Trigonal Rb2CdSnBr6 from first principles

This crystal was modelled from Na2CdSnBr6 (R3) by replacing Na by Rb.

PBEsol: plane-wave DFT (our DFT code), gave the structure
G0W0@r2SCAN: many-body GW (VASP), at the PBEsol geometry
PET-MAD-S 1.6: machine-learned potential, relaxed for itself

Computing times, on virtual CPUs of a shared AMD EPYC server
Method | k-points | One run
PBEsol (our DFT code) | 4×4×4 | 33 s on 1 CPU
r2SCAN (our DFT code) | 4×4×4 | 39 s on 1 CPU
Hartree-Fock (VASP) | 2×2×2 | not given
HSE06 (our DFT code) | 2×2×2 | 46 s on 1 CPU
G0W0@r2SCAN (VASP) | 2×2×2 | not given
evGW0@r2SCAN (VASP) | 2×2×2 | not given
PET-MAD-S 1.6 | n/a | under 1 s on 1 CPU
One run is the wall time to compute the 10-atom cell from scratch, at fixed geometry with those k-points, plus any analysis of its bands, orbitals and charges, which differs between methods.

An atom moved by 1.1 Å as the cell relaxed, so its bonds may not be those that it was built with. The relaxed crystal lies within 0.1 Å of the higher symmetry R-3. In a test of crystals so near a higher symmetry, about one in twenty had stopped over 1 meV per atom short of its minimum. The G0W0@r2SCAN gap is rough, as its basis and k-mesh aren't fully converged. The formation energy's elemental references include the Br2 molecule.

The crystal is trigonal (R3). Its primitive cell in fractional coordinates:
a, b, c = 7.759, 7.759, 7.759 Å; α, β, γ = 61.64°, 61.64°, 61.64°
Rb 0.0608 0.0608 0.0608
Rb 0.5433 0.5433 0.5433
Br 0.538 0.9881 0.1285
Br 0.9881 0.1285 0.538
Br 0.1285 0.538 0.9881
Br 0.4736 0.0635 0.6142
Br 0.0635 0.6142 0.4736
Br 0.6142 0.4736 0.0635
Cd 0.3012 0.3012 0.3012
Sn 0.8012 0.8012 0.8012

Band gap (eV): PBEsol gives 1.43, G0W0@r2SCAN gives 2.95
Formation energy (eV/atom): PBEsol gives −1.328, PET-MAD-S 1.6 gives −1.491
Volume per atom (Å³): PBEsol gives 34.24, PET-MAD-S 1.6 gives 35.26
Harmonic-mean electron mass (m_e): PBEsol gives 0.323

In PBEsol the gap is indirect; the valence edge is mainly Br p and Sn s; the conduction edge is mainly Sn p and Cd s. The self-consistent evGW0@r2SCAN in the program VASP gives a band gap of 3.06 eV. Hartree-Fock typically makes a semiconductor's gap 5.9 eV too wide. Hartree-Fock in the program VASP disagrees on the band gap, giving 7.97 eV.

At 0 K, PBEsol finds a vibration that is very soft or unstable.